Relaxed structures: BaSrRu2O6

In BaSrRu2O6, every Ru atom was replaced by Hf or Ta. Each began in the structure of BaSrRu2O6, and the atoms and the lattice relaxed within its symmetry.

BaSrRu2O6 (P4/mmm), spin-polarized, unstable to distortion according to a learned potential, relaxed in LAK (VASP):
{"group": "P4/mmm", "cell": {"a": 4.026, "c": 8.05}, "sites": [["Ba", "1c", 0.5, 0.5, 0], ["O", "1a", 0, 0, 0], ["O", "1b", 0, 0, 0.5], ["O", "4i", 0, 0.5, 0.2589], ["Ru", "2g", 0, 0, 0.2521], ["Sr", "1d", 0.5, 0.5, 0.5]]}

BaSrHf2O6 (P4/mmm), unstable to distortion according to a learned potential, relaxed in PBE (VASP):
{"group": "P4/mmm", "cell": {"a": 4.166, "c": 8.331}, "sites": [["Ba", "1c", 0.5, 0.5, 0], ["Hf", "2g", 0, 0, 0.2531], ["O", "1a", 0, 0, 0], ["O", "1b", 0, 0, 0.5], ["O", "4i", 0, 0.5, 0.256], ["Sr", "1d", 0.5, 0.5, 0.5]]}

BaSrTa2O6 (P4/mmm), relaxed in PBE (VASP):
{"group": "P4/mmm", "cell": {"a": 4.093, "c": 8.182}, "sites": [["Ba", "1c", 0.5, 0.5, 0], ["O", "1a", 0, 0, 0], ["O", "1b", 0, 0, 0.5], ["O", "4i", 0, 0.5, 0.2562], ["Sr", "1d", 0.5, 0.5, 0.5], ["Ta", "2g", 0, 0, 0.2529]]}

BaSrTa2O6 (P4/mmm), relaxed in LAK (VASP):
{"group": "P4/mmm", "cell": {"a": 4.099, "c": 8.196}, "sites": [["Ba", "1c", 0.5, 0.5, 0], ["O", "1a", 0, 0, 0], ["O", "1b", 0, 0, 0.5], ["O", "4i", 0, 0.5, 0.2575], ["Sr", "1d", 0.5, 0.5, 0.5], ["Ta", "2g", 0, 0, 0.254]]}

BaSrTa2O6 (P4/mmm), held on the lattice of BaSrRu2O6, relaxed in PBE (VASP):
{"group": "P4/mmm", "cell": {"a": 4.004, "c": 8.002}, "sites": [["Ba", "1c", 0.5, 0.5, 0], ["O", "1a", 0, 0, 0], ["O", "1b", 0, 0, 0.5], ["O", "4i", 0, 0.5, 0.2566], ["Sr", "1d", 0.5, 0.5, 0.5], ["Ta", "2g", 0, 0, 0.2524]]}
